Crystal record: GaAlNBi (Pmm2)

GaAlNBi was modelled from GaAlAsBi (Pmm2; itself made from GaAs by substitution) by replacing As by N.

We optimised the atoms and lattice with plane-wave PBE in VASP, keeping the symmetry. For comparison we relaxed it with the machine-learned potential PET-MAD-S 1.6 and rSCAN (VASP).

Computing times, on virtual CPUs of a shared server
Method | k-points | One run
PBE (VASP) | 8×8×6 | 2.1 min on 1 CPU
rSCAN (VASP) | 8×8×6 | 4.6 min on 1 CPU
PET-MAD-S 1.6 | n/a | 1.1 s on 1 CPU
One run is the wall time to compute the 4-atom cell from scratch, at fixed geometry with those k-points, plus any analysis of its bands, orbitals and charges, which differs between methods.

The cell's proportions changed by 31% as it relaxed. A machine-learned potential finds that this structure, once disturbed, distorts and gains at least 124 meV per atom. The density of states is a broadened average over interpolated bands, and can be 20% or more from the value at the Fermi level itself. PBE: This metal's shear constants change too much with the k-mesh or smearing to give. The Fermi velocity is from interpolated bands, which at times puts it 10 to 20% too low.

Orthorhombic, Pmm2 (No. 25), with a = 3.280 Å, b = 4.022 Å, c = 6.106 Å
Al 1a (0, 0, 0.899)
Ga 1d (1/2, 1/2, 0.629)
N 1c (1/2, 0, 0.747)
Bi 1b (0, 1/2, 0.225)

Property | PBE | PET-MAD-S 1.6 | rSCAN
Formation energy (eV/atom) | −0.069 | −0.127 | −0.134
Volume per atom (Å³) | 20.14 | 19.38 | 19.49
Bulk modulus (GPa) | 66 | 73 | n/a
Density of states at E_F (states/eV per atom) | 0.36 | n/a | 0.31
Highest phonon at Γ (cm⁻¹) | 710 | 743 | n/a
Mean Fermi velocity (10⁵ m/s) | 7.0 | n/a | 7.8

It has no band gap in PBE. With 11×11×8 k-points in place of 8×8×6, PBE gives a density of states at E_F of 0.39 states/eV per atom.

At 0 K, PBE finds no imaginary vibration at the zone centre, though PET-MAD-S 1.6 finds it unstable, with imaginary vibration in a supercell of 64 atoms (down to 330i cm⁻¹).